Relaxed structures: CoFe

In CoFe, one Co atom in 16 was replaced by Nb, Re or Ir. All runs used one cell of 32 atoms, in which the atoms and the lattice relaxed.

Nb substituting for Co in CoFe (Pm-3m), 1 in 16, spin-polarized, relaxed in r2SCAN:
{"group": "Fm-3m", "cell": {"a": 11.434}, "sites": [["Co", "4b", 0, 0, 0.5], ["Co", "8c", 0.25, 0.25, 0.25], ["Co", "24d", 0, 0.25, 0.25], ["Co", "24e", 0, 0, 0.2521], ["Fe", "32f", 0.1245, 0.1245, 0.3755], ["Fe", "32f", 0.1284, 0.1284, 0.1284], ["Nb", "4a", 0, 0, 0]]}

Nb substituting for Co in CoFe (Pm-3m), 1 in 16, spin-polarized, relaxed in PBEsol:
{"group": "Fm-3m", "cell": {"a": 11.263}, "sites": [["Co", "4b", 0, 0, 0.5], ["Co", "8c", 0.25, 0.25, 0.25], ["Co", "24d", 0, 0.25, 0.25], ["Co", "24e", 0, 0, 0.2526], ["Fe", "32f", 0.1248, 0.1248, 0.3752], ["Fe", "32f", 0.1278, 0.1278, 0.1278], ["Nb", "4a", 0, 0, 0]]}

Re substituting for Co in CoFe (Pm-3m), 1 in 16, spin-polarized, relaxed in r2SCAN:
{"group": "Fm-3m", "cell": {"a": 11.398}, "sites": [["Co", "4b", 0, 0, 0.5], ["Co", "8c", 0.25, 0.25, 0.25], ["Co", "24d", 0, 0.25, 0.25], ["Co", "24e", 0, 0, 0.2504], ["Fe", "32f", 0.1246, 0.1246, 0.3754], ["Fe", "32f", 0.1273, 0.1273, 0.1273], ["Re", "4a", 0, 0, 0]]}

Re substituting for Co in CoFe (Pm-3m), 1 in 16, spin-polarized, relaxed in PBEsol:
{"group": "Fm-3m", "cell": {"a": 11.248}, "sites": [["Co", "4b", 0, 0, 0.5], ["Co", "8c", 0.25, 0.25, 0.25], ["Co", "24d", 0, 0.25, 0.25], ["Co", "24e", 0, 0, 0.2504], ["Fe", "32f", 0.1248, 0.1248, 0.3752], ["Fe", "32f", 0.1272, 0.1272, 0.1272], ["Re", "4a", 0, 0, 0]]}

Ir substituting for Co in CoFe (Pm-3m), 1 in 16, spin-polarized, relaxed in r2SCAN:
{"group": "Fm-3m", "cell": {"a": 11.406}, "sites": [["Co", "4b", 0, 0, 0.5], ["Co", "8c", 0.25, 0.25, 0.25], ["Co", "24d", 0, 0.25, 0.25], ["Co", "24e", 0, 0, 0.2499], ["Fe", "32f", 0.1245, 0.1245, 0.3755], ["Fe", "32f", 0.1278, 0.1278, 0.1278], ["Ir", "4a", 0, 0, 0]]}

Ir substituting for Co in CoFe (Pm-3m), 1 in 16, spin-polarized, relaxed in PBEsol:
{"group": "Fm-3m", "cell": {"a": 11.256}, "sites": [["Co", "4b", 0, 0, 0.5], ["Co", "8c", 0.25, 0.25, 0.25], ["Co", "24d", 0, 0.25, 0.25], ["Co", "24e", 0, 0, 0.2495], ["Fe", "32f", 0.1243, 0.1243, 0.3757], ["Fe", "32f", 0.1282, 0.1282, 0.1282], ["Ir", "4a", 0, 0, 0]]}
